Relaxed structures: Sc2ZrZn

In Sc2ZrZn, every Zr atom was replaced by Ti, Nb or Hf. Each began in the structure of Sc2ZrZn, and the atoms and the lattice relaxed within its symmetry.

Sc2ZrZn (P4/mmm), relaxed in mBEEF (VASP):
{"group": "P4/mmm", "cell": {"a": 3.263, "c": 8.035}, "sites": [["Sc", "2g", 0, 0, 0.2781], ["Zn", "1d", 0.5, 0.5, 0.5], ["Zr", "1c", 0.5, 0.5, 0]]}

Sc2ZrZn (P4/mmm), relaxed in HSE06 (our DFT code):
{"group": "P4/mmm", "cell": {"a": 3.256, "c": 8.124}, "sites": [["Sc", "2g", 0, 0, 0.278], ["Zn", "1d", 0.5, 0.5, 0.5], ["Zr", "1c", 0.5, 0.5, 0]]}

Sc2ZrZn (P4/mmm), relaxed in rev-vdW-DF2 (CP2K):
{"group": "P4/mmm", "cell": {"a": 3.227, "c": 8.009}, "sites": [["Sc", "2g", 0, 0, 0.2763], ["Zn", "1d", 0.5, 0.5, 0.5], ["Zr", "1c", 0.5, 0.5, 0]]}

Sc2TiZn (P4/mmm), unstable to distortion according to a learned potential, relaxed in mBEEF (VASP):
{"group": "P4/mmm", "cell": {"a": 3.146, "c": 7.997}, "sites": [["Sc", "2g", 0, 0, 0.2625], ["Ti", "1c", 0.5, 0.5, 0], ["Zn", "1d", 0.5, 0.5, 0.5]]}

Sc2TiZn (P4/mmm), unstable to distortion according to a learned potential, relaxed in HSE06 (our DFT code):
{"group": "P4/mmm", "cell": {"a": 3.173, "c": 7.912}, "sites": [["Sc", "2g", 0, 0, 0.2596], ["Ti", "1c", 0.5, 0.5, 0], ["Zn", "1d", 0.5, 0.5, 0.5]]}

Sc2NbZn (P4/mmm), relaxed in mBEEF (VASP):
{"group": "P4/mmm", "cell": {"a": 3.109, "c": 8.122}, "sites": [["Nb", "1c", 0.5, 0.5, 0], ["Sc", "2g", 0, 0, 0.2639], ["Zn", "1d", 0.5, 0.5, 0.5]]}

Sc2NbZn (P4/mmm), relaxed in HSE06 (our DFT code):
{"group": "P4/mmm", "cell": {"a": 3.133, "c": 8.051}, "sites": [["Nb", "1c", 0.5, 0.5, 0], ["Sc", "2g", 0, 0, 0.2623], ["Zn", "1d", 0.5, 0.5, 0.5]]}

Sc2HfZn (P4/mmm), relaxed in mBEEF (VASP):
{"group": "P4/mmm", "cell": {"a": 3.213, "c": 8.114}, "sites": [["Hf", "1c", 0.5, 0.5, 0], ["Sc", "2g", 0, 0, 0.2715], ["Zn", "1d", 0.5, 0.5, 0.5]]}

Sc2HfZn (P4/mmm), relaxed in rev-vdW-DF2 (CP2K):
{"group": "P4/mmm", "cell": {"a": 3.201, "c": 8.062}, "sites": [["Hf", "1c", 0.5, 0.5, 0], ["Sc", "2g", 0, 0, 0.2733], ["Zn", "1d", 0.5, 0.5, 0.5]]}

Sc2NbZn (P4/mmm), held on the lattice of Sc2ZrZn, relaxed in r2SCAN (our DFT code):
{"group": "P4/mmm", "cell": {"a": 3.239, "c": 8.081}, "sites": [["Nb", "1c", 0.5, 0.5, 0], ["Sc", "2g", 0, 0, 0.2649], ["Zn", "1d", 0.5, 0.5, 0.5]]}

Sc2NbZn (P4/mmm), held on the lattice of Sc2ZrZn, relaxed in PBEsol (our DFT code):
{"group": "P4/mmm", "cell": {"a": 3.197, "c": 7.953}, "sites": [["Nb", "1c", 0.5, 0.5, 0], ["Sc", "2g", 0, 0, 0.2629], ["Zn", "1d", 0.5, 0.5, 0.5]]}

Sc2NbZn (P4/mmm), held on the lattice of Sc2ZrZn, relaxed in mBEEF (VASP):
{"group": "P4/mmm", "cell": {"a": 3.262, "c": 8.043}, "sites": [["Nb", "1c", 0.5, 0.5, 0], ["Sc", "2g", 0, 0, 0.2621], ["Zn", "1d", 0.5, 0.5, 0.5]]}

Sc2NbZn (P4/mmm), held on the lattice of Sc2ZrZn, relaxed in HSE06 (our DFT code):
{"group": "P4/mmm", "cell": {"a": 3.256, "c": 8.125}, "sites": [["Nb", "1c", 0.5, 0.5, 0], ["Sc", "2g", 0, 0, 0.2597], ["Zn", "1d", 0.5, 0.5, 0.5]]}
